Relaxed structures: InAlPAs

Films of InAlPAs with (010) faces were cut to different thicknesses. Each has the bulk's composition, and bare surfaces. Indices refer to the conventional cell of the ordered crystal (Pm). On the hexagonal axes of the simpler crystal in which Al and In aren't told apart, (010) is of the type {11-20}. The in-plane lattice was held at the bulk's, and all atoms relaxed.

InAlPAs (Pm), relaxed in PBEsol (VASP):
{"group": "Pm", "cell": {"a": 7.074, "b": 4.083, "c": 7.075, "beta": 109.42}, "sites": [["Al", "1a", 0.6341, 0, 0.8798], ["Al", "1b", 0.1169, 0.5, 0.8727], ["As", "1a", 0.5047, 0, 0.5164], ["As", "1b", 0.4935, 0.5, 0.983], ["In", "1a", 0.1182, 0, 0.3721], ["In", "1b", 0.6307, 0.5, 0.3736], ["P", "1a", 0.9959, 0, 0.9858], ["P", "1b", 0.006, 0.5, 0.5166]]}

The (010) surface of InAlPAs (Pm), 6.1 Å film, relaxed in PBEsol (VASP):
12
Lattice="7.0746 0 0 -2.3516 6.6716 0 0 0 17.0835" pbc="T T F"
P 3.642 0.083 6.249
As 5.76 3.272 6.305
In 1.019 4.321 6.767
Al 5.696 0.916 6.979
In 2.561 0.662 8.542
As 2.621 3.274 8.542
Al 4.952 4.051 8.542
P -2.27 6.5 8.542
Al 5.696 0.916 10.104
In 1.019 4.321 10.316
P 3.642 0.083 10.834
As 5.76 3.272 10.778

The (010) surface of InAlPAs (Pm), 10.2 Å film, relaxed in PBEsol (VASP):
20
Lattice="7.0746 0 0 -2.3516 6.6716 0 0 0 21.167" pbc="T T F"
P 3.618 0.126 6.241
As 5.722 3.287 6.331
In 0.942 4.391 6.814
Al 5.616 0.965 7.109
In 2.461 0.721 8.45
As 2.559 3.312 8.488
Al 4.855 4.126 8.489
P 4.747 6.544 8.606
P 3.701 0.002 10.584
Al 5.988 0.706 10.584
As 5.866 3.227 10.584
In 1.257 4.143 10.584
P 4.747 6.544 12.561
In 2.461 0.721 12.717
As 2.559 3.312 12.679
Al 4.855 4.126 12.678
Al 5.616 0.965 14.058
In 0.942 4.391 14.353
As 5.722 3.287 14.836
P 3.618 0.126 14.926

The (010) surface of InAlPAs (Pm), 14.3 Å film, relaxed in PBEsol (VASP):
28
Lattice="7.0746 0 0 -2.3516 6.6716 0 0 0 25.2505" pbc="T T F"
P 3.606 0.145 6.229
As 5.699 3.302 6.344
In 0.921 4.411 6.799
Al 5.592 0.981 7.134
In 2.426 0.743 8.424
As 2.535 3.33 8.469
Al 4.827 4.151 8.494
P 4.718 6.567 8.651
P 3.685 0.012 10.542
Al 5.958 0.729 10.643
As 5.847 3.242 10.583
In 1.224 4.163 10.559
In 2.431 0.738 12.625
As 2.519 3.328 12.625
Al 4.798 4.173 12.625
P 4.708 6.583 12.625
Al 5.958 0.729 14.608
P 3.685 0.012 14.708
As 5.847 3.242 14.668
In 1.224 4.163 14.692
P 4.718 6.567 16.6
In 2.426 0.743 16.827
As 2.535 3.33 16.782
Al 4.827 4.151 16.756
Al 5.592 0.981 18.117
In 0.921 4.411 18.452
As 5.699 3.302 18.907
P 3.606 0.145 19.021

The (010) surface of InAlPAs (Pm), 18.4 Å film, relaxed in PBEsol (VASP):
36
Lattice="7.0746 0 0 -2.3516 6.6716 0 0 0 29.3341" pbc="T T F"
P 3.599 0.157 6.226
As 5.685 3.31 6.354
In 0.908 4.424 6.793
Al 5.58 0.99 7.147
In 2.412 0.754 8.416
As 2.524 3.34 8.456
Al 4.815 4.161 8.504
P 4.706 6.578 8.67
P 3.674 0.021 10.531
In 1.213 4.172 10.544
As 5.835 3.254 10.593
Al 5.945 0.74 10.667
In 2.409 0.751 12.601
As 2.504 3.337 12.608
Al 4.78 4.188 12.63
P 4.688 6.598 12.663
P 3.678 0.01 14.667
Al 5.94 0.741 14.667
As 5.836 3.249 14.667
In 1.201 4.173 14.667
In 2.409 0.751 16.733
As 2.504 3.337 16.726
Al 4.78 4.188 16.704
P 4.688 6.598 16.671
Al 5.945 0.74 18.667
As 5.835 3.254 18.741
P 3.674 0.021 18.803
In 1.213 4.172 18.79
P 4.706 6.578 20.664
Al 4.815 4.161 20.83
In 2.412 0.754 20.919
As 2.524 3.34 20.878
Al 5.58 0.99 22.187
In 0.908 4.424 22.541
As 5.685 3.31 22.98
P 3.599 0.157 23.108
